Crystal record: LaNi3B (Imma)

The starting structure is Materials Project mp-1205795.

Method
VASP relaxed the atoms and the lattice in PBE, with PBE PAW potentials (B, Ni_pv, La), a 520 eV cutoff, Gaussian smearing of 0.1 eV and 6×6×6 k-points along the computed cell's own vectors. The spins are collinear and spin–orbit coupling is left out, so no moment has an orbital part. An atom's moment is the part within a sphere round it, so the atoms' moments needn't add up to the cell's.

Computing times, on virtual CPUs of a shared Intel Xeon server
Method | k-points | Work | Runs | Total CPU time
PBE (VASP) | 6×6×6 | 1 cell of 10 atoms, relaxed | 7 | 14 h
A total includes any relaxation, mostly from another method's geometry, and further runs for band edges, spin states, other properties or references, whose cells and meshes can differ.

The PBE formation energy is against the pure elements, each relaxed by the same method, and has no fitted corrections. In a test on known compounds, such values lay typically 0.05 eV per atom from measured enthalpies, and over 0.18 in one case of ten. It doesn't show whether the crystal is stable against other compounds.

Results
Property | Method and value
Net spin moment of the 10-atom cell | PBE gives 0.00 μB
Formation energy | PBE gives −0.444 eV/atom
Volume | PBE gives 14.51 Å³ per atom

In PBE the state given has no atom with a moment of 0.1 μB or more, and no gap or one of under 0.1 eV. Its spins started with sizes of 1.5 μB on Ni. The crystal was first relaxed from a start with parallel spins, and two other patterns of signs were then tried at that geometry. Both ended with much the same moments as the first. An order that wasn't tried may lie lower. The relaxation kept the symmetry of the atoms and their starting spins. Any distortions of under 0.02 Å were then averaged out.

Structure
The crystal is orthorhombic, Imma (No. 74), with a = 4.938 Å, b = 7.109 Å, c = 8.268 Å. These and the sites are of the conventional cell, and the computed one has 10 atoms.

Element | Site | Position | Spin moment in PBE (μB)
B | 4e | 0, 1/4, 0.1306 | 0.00
Ni | 8g | 1/4, 0.0735, 1/4 | 0.00
Ni | 4a | 0, 0, 0 | 0.00
La | 4e | 0, 1/4, 0.5721 | 0.00

Experiment
The measured lattice constant a is 4.9698 Å (Filinchuk and Yvon, 2005), while PBE gives 4.938 Å. The measured lattice constant b is 7.1337 Å (Filinchuk and Yvon, 2005), while PBE gives 7.109 Å. The measured lattice constant c is 8.3001 Å (Filinchuk and Yvon, 2005), while PBE gives 8.268 Å.